Crystal record: Hg2Pt2Ga (P4/mbm)

This crystal was built from Mg2Pt2Ga (Immm) by replacing Mg by Hg, then relaxing it anew from a structure of space group P4/mbm.

Method
Structure relaxed by r2SCAN in the program VASP. Relaxed separately: PBEsol (VASP) and the machine-learned potential PET-OMat-S.

Computing times, on virtual CPUs of a shared Intel Xeon server
Method | k-points | One run
r2SCAN (VASP) | 5×5×8 | not given
r2SCAN (GPAW) | 5×5×8 | 2.2 min on 8 CPUs
PBEsol (VASP) | 5×5×8 | not given
PET-OMat-S | n/a | under 1 s on 1 CPU
One run is the wall time to compute the 10-atom cell from scratch, at fixed geometry with those k-points, plus any analysis of its bands, orbitals and charges, which differs between methods.

A machine-learned potential finds that this structure, once disturbed, distorts and gains at least 29 meV per atom. The density of states is a broadened average over interpolated bands, and can be 20% or more from the value at the Fermi level itself.

Structure
The crystal is tetragonal (P4/mbm). Its primitive cell in fractional coordinates:
a, b, c = 6.596, 6.596, 4.276 Å; α, β, γ = 90°, 90°, 90°
Hg 0.159 0.659 0
Hg 0.841 0.341 0
Hg 0.341 0.159 0
Hg 0.659 0.841 0
Ga 0 0 0.5
Ga 0.5 0.5 0.5
Pt 0.3485 0.8485 0.5
Pt 0.6515 0.1515 0.5
Pt 0.1515 0.3485 0.5
Pt 0.8485 0.6515 0.5

Properties
Formation energy (eV/atom): r2SCAN gives −0.170, PBEsol gives −0.182, PET-OMat-S gives −0.148
Volume per atom (Å³): r2SCAN gives 18.60, PBEsol gives 18.12, PET-OMat-S gives 19.14
Density of states at E_F (states/eV per atom): r2SCAN gives 0.35, PBEsol gives 0.36

It has no band gap in r2SCAN. In GPAW, r2SCAN gives a formation energy of −0.215 eV/atom.

Stability
At 0 K, PET-OMat-S finds almost no stiffness against one strain. In r2SCAN another structure, of space group Immm, lies 61 meV/atom lower.